Relaxed structures: BiSbSeTe2

In a sheet of BiSbSeTe2, every Bi atom was replaced by Sc or Ga. Each began in the structure of BiSbSeTe2, and the atoms and the in-plane lattice relaxed within its symmetry.

A sheet of BiSbSeTe2, relaxed in PBEsol (VASP):
5
Lattice="4.2089 0 0 -2.1044 3.645 0 0 0 20.329" pbc="T T F"
Te 0 2.43 6.504
Bi 2.104 1.215 8.306
Te 0 0 10.415
Sb 0 2.43 12.399
Se 2.104 1.215 13.814

A sheet of ScSbSeTe2, relaxed in PBEsol (VASP):
5
Lattice="4.0862 0 0 -2.0431 3.5388 0 0 0 20.0287" pbc="T T F"
Te 0 2.359 6.666
Sc 2.043 1.18 8.195
Te 0 0 10.065
Sb 0 2.359 12.146
Se 2.043 1.18 13.606

A sheet of GaSbSeTe2, unstable to distortion according to a learned potential, relaxed in PBEsol (VASP):
5
Lattice="4.0486 0 0 -2.0243 3.5062 0 0 0 19.8779" pbc="T T F"
Te 0 2.337 6.736
Ga 2.024 1.169 8.11
Te 0 0 9.951
Sb 0 2.337 11.989
Se 2.024 1.169 13.501
